Relaxed structures: CaNiRuGe2

In CaNiRuGe2, one Ru atom in 5 was replaced by Cu or Mo. All runs used one cell of 25 atoms, in which the atoms and the lattice relaxed.

CaNiRuGe2 (I-4m2), relaxed in HSE06:
{"group": "I-4m2", "cell": {"a": 4.038, "c": 10.472}, "sites": [["Ca", "2a", 0, 0, 0], ["Ge", "4e", 0, 0, 0.3717], ["Ni", "2d", 0, 0.5, 0.75], ["Ru", "2c", 0, 0.5, 0.25]]}

CaNiRuGe2 (I-4m2), relaxed in HSE12s:
{"group": "I-4m2", "cell": {"a": 4.039, "c": 10.412}, "sites": [["Ca", "2a", 0, 0, 0], ["Ge", "4e", 0, 0, 0.3711], ["Ni", "2d", 0, 0.5, 0.75], ["Ru", "2c", 0, 0.5, 0.25]]}

Cu substituting for Ru in CaNiRuGe2 (I-4m2), 1 in 5, relaxed in r2SCAN:
{"group": "I-4", "cell": {"a": 9.065, "c": 10.379}, "sites": [["Ca", "2a", 0, 0, 0], ["Ca", "8g", 0.1007, 0.6999, 0.4981], ["Cu", "2c", 0, 0.5, 0.25], ["Ge", "4e", 0, 0, 0.373], ["Ge", "8g", 0.0992, 0.7001, 0.8742], ["Ge", "8g", 0.1006, 0.6992, 0.1292], ["Ni", "2d", 0, 0.5, 0.75], ["Ni", "8g", 0.0998, 0.1969, 0.2494], ["Ru", "8g", 0.1016, 0.2013, 0.7503]]}

Cu substituting for Ru in CaNiRuGe2 (I-4m2), 1 in 5, relaxed in PBEsol:
{"group": "I-4", "cell": {"a": 9.011, "c": 10.308}, "sites": [["Ca", "2a", 0, 0, 0], ["Ca", "8g", 0.1008, 0.7002, 0.4981], ["Cu", "2c", 0, 0.5, 0.25], ["Ge", "4e", 0, 0, 0.3741], ["Ge", "8g", 0.0991, 0.6998, 0.8759], ["Ge", "8g", 0.1004, 0.6985, 0.1286], ["Ni", "2d", 0, 0.5, 0.75], ["Ni", "8g", 0.1, 0.1966, 0.2491], ["Ru", "8g", 0.1014, 0.2015, 0.7503]]}

Cu substituting for Ru in CaNiRuGe2 (I-4m2), 1 in 5, relaxed in HSE06:
{"group": "I-4", "cell": {"a": 9.076, "c": 10.35}, "sites": [["Ca", "2a", 0, 0, 0], ["Ca", "8g", 0.1008, 0.7003, 0.4989], ["Cu", "2c", 0, 0.5, 0.25], ["Ge", "4e", 0, 0, 0.3722], ["Ge", "8g", 0.0996, 0.7006, 0.8725], ["Ge", "8g", 0.1013, 0.7011, 0.1286], ["Ni", "2d", 0, 0.5, 0.75], ["Ni", "8g", 0.0997, 0.1971, 0.2498], ["Ru", "8g", 0.1018, 0.201, 0.7505]]}

Cu substituting for Ru in CaNiRuGe2 (I-4m2), 1 in 5, relaxed in HSE12s:
{"group": "I-4", "cell": {"a": 9.084, "c": 10.293}, "sites": [["Ca", "2a", 0, 0, 0], ["Ca", "8g", 0.1007, 0.7003, 0.4991], ["Cu", "2c", 0, 0.5, 0.25], ["Ge", "4e", 0, 0, 0.3714], ["Ge", "8g", 0.0995, 0.7008, 0.8717], ["Ge", "8g", 0.1014, 0.7016, 0.1286], ["Ni", "2d", 0, 0.5, 0.75], ["Ni", "8g", 0.0998, 0.1969, 0.2499], ["Ru", "8g", 0.102, 0.2009, 0.7502]]}

Mo substituting for Ru in CaNiRuGe2 (I-4m2), 1 in 5, relaxed in r2SCAN:
{"group": "I-4", "cell": {"a": 9.044, "c": 10.565}, "sites": [["Ca", "2a", 0, 0, 0], ["Ca", "8g", 0.0994, 0.7018, 0.5052], ["Ge", "4e", 0, 0, 0.3695], ["Ge", "8g", 0.098, 0.7033, 0.869], ["Ge", "8g", 0.0999, 0.7023, 0.1199], ["Mo", "2c", 0, 0.5, 0.25], ["Ni", "2d", 0, 0.5, 0.75], ["Ni", "8g", 0.0983, 0.2021, 0.2512], ["Ru", "8g", 0.1047, 0.1992, 0.7487]]}

Mo substituting for Ru in CaNiRuGe2 (I-4m2), 1 in 5, relaxed in PBEsol:
{"group": "I-4", "cell": {"a": 8.983, "c": 10.5}, "sites": [["Ca", "2a", 0, 0, 0], ["Ca", "8g", 0.0993, 0.7013, 0.5052], ["Ge", "4e", 0, 0, 0.3718], ["Ge", "8g", 0.0979, 0.7038, 0.8699], ["Ge", "8g", 0.0998, 0.7024, 0.1183], ["Mo", "2c", 0, 0.5, 0.25], ["Ni", "2d", 0, 0.5, 0.75], ["Ni", "8g", 0.098, 0.2025, 0.2517], ["Ru", "8g", 0.105, 0.1988, 0.7484]]}

Mo substituting for Ru in CaNiRuGe2 (I-4m2), 1 in 5, relaxed in HSE06:
{"group": "I-4", "cell": {"a": 9.058, "c": 10.507}, "sites": [["Ca", "2a", 0, 0, 0], ["Ca", "8g", 0.0993, 0.702, 0.5056], ["Ge", "4e", 0, 0, 0.3671], ["Ge", "8g", 0.0974, 0.7038, 0.868], ["Ge", "8g", 0.0997, 0.7025, 0.1204], ["Mo", "2c", 0, 0.5, 0.25], ["Ni", "2d", 0, 0.5, 0.75], ["Ni", "8g", 0.0986, 0.202, 0.2509], ["Ru", "8g", 0.105, 0.1997, 0.7484]]}

Mo substituting for Ru in CaNiRuGe2 (I-4m2), 1 in 5, relaxed in HSE12s:
{"group": "I-4", "cell": {"a": 9.067, "c": 10.443}, "sites": [["Ca", "2a", 0, 0, 0], ["Ca", "8g", 0.0994, 0.702, 0.5054], ["Ge", "4e", 0, 0, 0.3666], ["Ge", "8g", 0.0977, 0.7036, 0.8674], ["Ge", "8g", 0.0998, 0.7025, 0.1215], ["Mo", "2c", 0, 0.5, 0.25], ["Ni", "2d", 0, 0.5, 0.75], ["Ni", "8g", 0.0988, 0.2013, 0.251], ["Ru", "8g", 0.1045, 0.1998, 0.7485]]}
